Relaxed structures: Fe2WCSn

Biaxial strain was applied to Fe2WCSn in the (001) plane. Positive strain is tensile. The atoms and the rest of the lattice relaxed, so that the only stress is the imposed one.

Fe2WCSn (P4/mmm), spin-polarized, relaxed in LDA (our DFT code) (doubtful):
{"group": "P4/mmm", "cell": {"a": 3.866, "c": 4.076}, "sites": [["C", "1b", 0, 0, 0.5], ["Fe", "2e", 0, 0.5, 0.5], ["Sn", "1c", 0.5, 0.5, 0], ["W", "1a", 0, 0, 0]]}

Fe2WCSn (P4/mmm), spin-polarized, relaxed in r2SCAN+rVV10 (our DFT code):
{"group": "P4/mmm", "cell": {"a": 3.966, "c": 4.126}, "sites": [["C", "1b", 0, 0, 0.5], ["Fe", "2e", 0, 0.5, 0.5], ["Sn", "1c", 0.5, 0.5, 0], ["W", "1a", 0, 0, 0]]}

Fe2WCSn (P4/mmm), -2% biaxial strain in the (001) plane, spin-polarized, relaxed in PBEsol (VASP) (doubtful):
{"group": "P4/mmm", "cell": {"a": 3.85, "c": 4.133}, "sites": [["C", "1b", 0, 0, 0.5], ["Fe", "2e", 0, 0.5, 0.5], ["Sn", "1c", 0.5, 0.5, 0], ["W", "1a", 0, 0, 0]]}

Fe2WCSn (P4/mmm), -2% biaxial strain in the (001) plane, spin-polarized, relaxed in LDA (our DFT code) (doubtful):
{"group": "P4/mmm", "cell": {"a": 3.788, "c": 4.115}, "sites": [["C", "1b", 0, 0, 0.5], ["Fe", "2e", 0, 0.5, 0.5], ["Sn", "1c", 0.5, 0.5, 0], ["W", "1a", 0, 0, 0]]}

Fe2WCSn (P4/mmm), -2% biaxial strain in the (001) plane, spin-polarized, relaxed in r2SCAN+rVV10 (our DFT code) (doubtful):
{"group": "P4/mmm", "cell": {"a": 3.886, "c": 4.156}, "sites": [["C", "1b", 0, 0, 0.5], ["Fe", "2e", 0, 0.5, 0.5], ["Sn", "1c", 0.5, 0.5, 0], ["W", "1a", 0, 0, 0]]}

Fe2WCSn (P4/mmm), -1% biaxial strain in the (001) plane, spin-polarized, relaxed in PBEsol (VASP) (doubtful):
{"group": "P4/mmm", "cell": {"a": 3.889, "c": 4.117}, "sites": [["C", "1b", 0, 0, 0.5], ["Fe", "2e", 0, 0.5, 0.5], ["Sn", "1c", 0.5, 0.5, 0], ["W", "1a", 0, 0, 0]]}

Fe2WCSn (P4/mmm), -1% biaxial strain in the (001) plane, spin-polarized, relaxed in LDA (our DFT code) (doubtful):
{"group": "P4/mmm", "cell": {"a": 3.827, "c": 4.094}, "sites": [["C", "1b", 0, 0, 0.5], ["Fe", "2e", 0, 0.5, 0.5], ["Sn", "1c", 0.5, 0.5, 0], ["W", "1a", 0, 0, 0]]}

Fe2WCSn (P4/mmm), -1% biaxial strain in the (001) plane, spin-polarized, relaxed in r2SCAN+rVV10 (our DFT code) (doubtful):
{"group": "P4/mmm", "cell": {"a": 3.926, "c": 4.14}, "sites": [["C", "1b", 0, 0, 0.5], ["Fe", "2e", 0, 0.5, 0.5], ["Sn", "1c", 0.5, 0.5, 0], ["W", "1a", 0, 0, 0]]}

Fe2WCSn (P4/mmm), +1% biaxial strain in the (001) plane, spin-polarized, relaxed in PBEsol (VASP) (doubtful):
{"group": "P4/mmm", "cell": {"a": 3.967, "c": 4.087}, "sites": [["C", "1b", 0, 0, 0.5], ["Fe", "2e", 0, 0.5, 0.5], ["Sn", "1c", 0.5, 0.5, 0], ["W", "1a", 0, 0, 0]]}

Fe2WCSn (P4/mmm), +1% biaxial strain in the (001) plane, spin-polarized, relaxed in LDA (our DFT code) (doubtful):
{"group": "P4/mmm", "cell": {"a": 3.904, "c": 4.062}, "sites": [["C", "1b", 0, 0, 0.5], ["Fe", "2e", 0, 0.5, 0.5], ["Sn", "1c", 0.5, 0.5, 0], ["W", "1a", 0, 0, 0]]}

Fe2WCSn (P4/mmm), +1% biaxial strain in the (001) plane, spin-polarized, relaxed in r2SCAN+rVV10 (our DFT code) (doubtful):
{"group": "P4/mmm", "cell": {"a": 4.005, "c": 4.112}, "sites": [["C", "1b", 0, 0, 0.5], ["Fe", "2e", 0, 0.5, 0.5], ["Sn", "1c", 0.5, 0.5, 0], ["W", "1a", 0, 0, 0]]}

Fe2WCSn (P4/mmm), +2% biaxial strain in the (001) plane, spin-polarized, relaxed in PBEsol (VASP) (doubtful):
{"group": "P4/mmm", "cell": {"a": 4.007, "c": 4.073}, "sites": [["C", "1b", 0, 0, 0.5], ["Fe", "2e", 0, 0.5, 0.5], ["Sn", "1c", 0.5, 0.5, 0], ["W", "1a", 0, 0, 0]]}

Fe2WCSn (P4/mmm), +2% biaxial strain in the (001) plane, spin-polarized, relaxed in LDA (our DFT code) (doubtful):
{"group": "P4/mmm", "cell": {"a": 3.943, "c": 4.047}, "sites": [["C", "1b", 0, 0, 0.5], ["Fe", "2e", 0, 0.5, 0.5], ["Sn", "1c", 0.5, 0.5, 0], ["W", "1a", 0, 0, 0]]}

Fe2WCSn (P4/mmm), +2% biaxial strain in the (001) plane, spin-polarized, relaxed in r2SCAN+rVV10 (our DFT code) (doubtful):
{"group": "P4/mmm", "cell": {"a": 4.045, "c": 4.099}, "sites": [["C", "1b", 0, 0, 0.5], ["Fe", "2e", 0, 0.5, 0.5], ["Sn", "1c", 0.5, 0.5, 0], ["W", "1a", 0, 0, 0]]}

Fe2WCSn (P4/mmm), +2% biaxial strain in the (001) plane, other dimensions held, spin-polarized, relaxed in PBEsol (VASP) (doubtful):
{"group": "P4/mmm", "cell": {"a": 4.007, "c": 4.102}, "sites": [["C", "1b", 0, 0, 0.5], ["Fe", "2e", 0, 0.5, 0.5], ["Sn", "1c", 0.5, 0.5, 0], ["W", "1a", 0, 0, 0]]}

Fe2WCSn (P4/mmm), +2% biaxial strain in the (001) plane, other dimensions held, spin-polarized, relaxed in LDA (our DFT code) (doubtful):
{"group": "P4/mmm", "cell": {"a": 3.943, "c": 4.076}, "sites": [["C", "1b", 0, 0, 0.5], ["Fe", "2e", 0, 0.5, 0.5], ["Sn", "1c", 0.5, 0.5, 0], ["W", "1a", 0, 0, 0]]}

Fe2WCSn (P4/mmm), +2% biaxial strain in the (001) plane, other dimensions held, spin-polarized, relaxed in r2SCAN+rVV10 (our DFT code) (doubtful):
{"group": "P4/mmm", "cell": {"a": 4.045, "c": 4.126}, "sites": [["C", "1b", 0, 0, 0.5], ["Fe", "2e", 0, 0.5, 0.5], ["Sn", "1c", 0.5, 0.5, 0], ["W", "1a", 0, 0, 0]]}
